RbK3Na4S4 (I4mm)

This crystal was built from KNaS (P4/nmm) by replacing 25% of the K by Rb in an ordered pattern.

Method
Structure relaxed by r2SCAN in our DFT code. Also run on that structure: the hybrid HSE06 (our DFT code). Relaxed separately: PBEsol (our DFT code) and the machine-learned potential MACE-MPA-0.

Computing times, on virtual CPUs of a shared AMD EPYC server
Method | k-points | One run
r2SCAN (our DFT code) | 4×4×4 | 56 s on 1 CPU
PBEsol (our DFT code) | 4×4×4 | 27 s on 1 CPU
MS0 (VASP) | 4×4×4 | not given
HSE06 (our DFT code) | 3×3×3 | 34 s on 2 CPUs
DSH (our DFT code) | 3×3×3 | 58 s on 2 CPUs
MACE-MPA-0 | n/a | under 1 s on 1 CPU
One run is the wall time to compute the 12-atom cell from scratch, at fixed geometry with those k-points, plus any analysis of its bands, orbitals and charges, which differs between methods. One run of DSH (our DFT code) leaves out the run for its permittivity.

The formation energy's elemental references include the S8 molecule.

Properties
Property | Method and value
Band gap (eV) | r2SCAN gives 3.06, HSE06 gives 3.47, PBEsol gives 2.42
Formation energy (eV/atom) | r2SCAN gives −1.296, PBEsol gives −1.095, MACE-MPA-0 gives −1.080
Volume per atom (Å³) | r2SCAN gives 26.32, PBEsol gives 25.84, MACE-MPA-0 gives 27.04
Mean static permittivity | r2SCAN gives 8.1, PBEsol gives 9.1
Bulk modulus (GPa) | PBEsol gives 25, MACE-MPA-0 gives 25
Harmonic-mean electron mass (m_e) | r2SCAN gives 0.313, PBEsol gives 0.285
Mean electronic permittivity | r2SCAN gives 3.26, PBEsol gives 3.62
Shear modulus (GPa) | PBEsol gives 13, MACE-MPA-0 gives 14

In r2SCAN the gap is nearly direct in this ordered cell; the valence edge is mainly S p; the conduction edge is mainly K s and S s. The hybrid DSH in our DFT code disagrees on the band gap, giving 4.77 eV.

Stability
At 0 K, r2SCAN finds no imaginary vibration at the zone centre.

Structure
Tetragonal, I4mm (No. 107), with a = 6.516 Å, c = 14.873 Å
Na 8c (0.251, 0.251, 0.2499)
S 2a (0, 0, 0.1463), 2a (0, 0, 0.6404), 4b (0, 1/2, 0.3569)
Rb 2a (0, 0, 0.9283)
K 2a (0, 0, 0.4247), 4b (0, 1/2, 0.0734)